Tetragonal LaNiCuAl2 from first principles

The starting structure is a calculated one from the Open Quantum Materials Database.

Method
The geometry is from r2SCAN (our DFT code, 500 eV cutoff) under symmetry constraints. Single-point runs followed with the hybrid HSE06 (our DFT code). Values from PBEsol (our DFT code) and the machine-learned potential SevenNet-0 follow a separate relaxation.

Computing times, on virtual CPUs of a shared AMD EPYC server
Method | k-points | One run
r2SCAN (our DFT code) | 7×7×3 | 36 s on 1 CPU
r2SCAN (VASP) | 7×7×3 | not given
PBEsol (our DFT code) | 7×7×3 | 25 s on 1 CPU
rMS-RPBEl (VASP) | 7×7×3 | not given
r2SCAN (our DFT code, second run) | 7×7×3 | 26 s on 1 CPU
HSE06 (our DFT code) | 7×7×3 | 65 s on 4 CPUs
SevenNet-0 | n/a | under 1 s on 1 CPU
One run is the wall time to compute the 10-atom cell from scratch, at fixed geometry with those k-points, plus any analysis of its bands, orbitals and charges, which differs between methods.

The properties listed below are for a state with no moment on Ni. HSE06 tends to make a metal's bands too wide and its moments too large, so a GGA is often nearer to measurement. The density of states is a broadened average over interpolated bands, and can be 20% or more from the value at the Fermi level itself.

Properties
Formation energy (eV/atom): r2SCAN gives −0.458, PBEsol gives −0.440, SevenNet-0 gives −0.535
Volume per atom (Å³): r2SCAN gives 18.19, PBEsol gives 17.73, SevenNet-0 gives 18.21
Bulk modulus (GPa): SevenNet-0 gives 87
Density of states at E_F (states/eV per atom): r2SCAN gives 0.79, HSE06 gives 0.63, PBEsol gives 0.87
Highest phonon at Γ (cm⁻¹): PBEsol gives 300, SevenNet-0 gives 290

It has no band gap in r2SCAN. It has none in HSE06 either.

Stability
At 0 K, SevenNet-0 finds no imaginary vibration in a supercell of 40 atoms.

Structure
The crystal is tetragonal (P4/nmm). Its primitive cell in POSCAR format:
LaNiCuAl2
1.0
4.2729 0 0
0 4.2729 0
0 0 9.9603
Al Ni Cu La
4 2 2 2
Direct
0 0 0.5
0.5 0.5 0.5
0.5 0 0.8717
0 0.5 0.1283
0.5 0 0.6263
0 0.5 0.3737
0 0 0
0.5 0.5 0
0.5 0 0.2507
0 0.5 0.7493